Relaxed structures: BaCaPb

Hydrostatic pressure was applied to BaCaPb. The atoms and the lattice relaxed at each pressure.

BaCaPb (Pnma), relaxed in r2SCAN (VASP):
{"group": "Pnma", "cell": {"a": 8.95, "b": 5.356, "c": 9.743}, "sites": [["Ba", "4c", 0.0209, 0.25, 0.8182], ["Ca", "4c", 0.1442, 0.25, 0.4275], ["Pb", "4c", 0.2244, 0.75, 0.6072]]}

BaCaPb (Pnma), relaxed in PBEsol (GPAW):
{"group": "Pnma", "cell": {"a": 8.817, "b": 5.301, "c": 9.653}, "sites": [["Ba", "4c", 0.0213, 0.25, 0.8179], ["Ca", "4c", 0.1451, 0.25, 0.4281], ["Pb", "4c", 0.2254, 0.75, 0.6082]]}

BaCaPb (Pnma), at 1 GPa, relaxed in r2SCAN (VASP):
{"group": "Pnma", "cell": {"a": 8.849, "b": 5.309, "c": 9.616}, "sites": [["Ba", "4c", 0.0199, 0.25, 0.8176], ["Ca", "4c", 0.145, 0.25, 0.4265], ["Pb", "4c", 0.2244, 0.75, 0.6066]]}

BaCaPb (Pnma), at 1 GPa, relaxed in PBEsol (GPAW):
{"group": "Pnma", "cell": {"a": 8.711, "b": 5.256, "c": 9.53}, "sites": [["Ba", "4c", 0.0201, 0.25, 0.8169], ["Ca", "4c", 0.1463, 0.25, 0.4271], ["Pb", "4c", 0.2254, 0.75, 0.6073]]}

BaCaPb (Pnma), at 2 GPa, relaxed in r2SCAN (VASP):
{"group": "Pnma", "cell": {"a": 8.756, "b": 5.27, "c": 9.504}, "sites": [["Ba", "4c", 0.0187, 0.25, 0.8167], ["Ca", "4c", 0.146, 0.25, 0.4256], ["Pb", "4c", 0.2242, 0.75, 0.6058]]}

BaCaPb (Pnma), at 2 GPa, relaxed in PBEsol (GPAW):
{"group": "Pnma", "cell": {"a": 8.616, "b": 5.219, "c": 9.425}, "sites": [["Ba", "4c", 0.019, 0.25, 0.8158], ["Ca", "4c", 0.1475, 0.25, 0.4262], ["Pb", "4c", 0.2253, 0.75, 0.6064]]}

BaCaPb (Pnma), at 3 GPa, relaxed in r2SCAN (VASP):
{"group": "Pnma", "cell": {"a": 8.674, "b": 5.235, "c": 9.405}, "sites": [["Ba", "4c", 0.0176, 0.25, 0.8159], ["Ca", "4c", 0.1469, 0.25, 0.4247], ["Pb", "4c", 0.2241, 0.75, 0.605]]}

BaCaPb (Pnma), at 3 GPa, relaxed in PBEsol (GPAW):
{"group": "Pnma", "cell": {"a": 8.526, "b": 5.186, "c": 9.335}, "sites": [["Ba", "4c", 0.0179, 0.25, 0.8148], ["Ca", "4c", 0.1487, 0.25, 0.4254], ["Pb", "4c", 0.2254, 0.75, 0.6055]]}

BaCaPb (Pnma), at 4 GPa, relaxed in r2SCAN (VASP):
{"group": "Pnma", "cell": {"a": 8.596, "b": 5.205, "c": 9.317}, "sites": [["Ba", "4c", 0.0166, 0.25, 0.8149], ["Ca", "4c", 0.1479, 0.25, 0.4239], ["Pb", "4c", 0.224, 0.75, 0.6041]]}

BaCaPb (Pnma), at 4 GPa, relaxed in PBEsol (GPAW):
{"group": "Pnma", "cell": {"a": 8.442, "b": 5.159, "c": 9.252}, "sites": [["Ba", "4c", 0.0168, 0.25, 0.8135], ["Ca", "4c", 0.15, 0.25, 0.4245], ["Pb", "4c", 0.2255, 0.75, 0.6044]]}
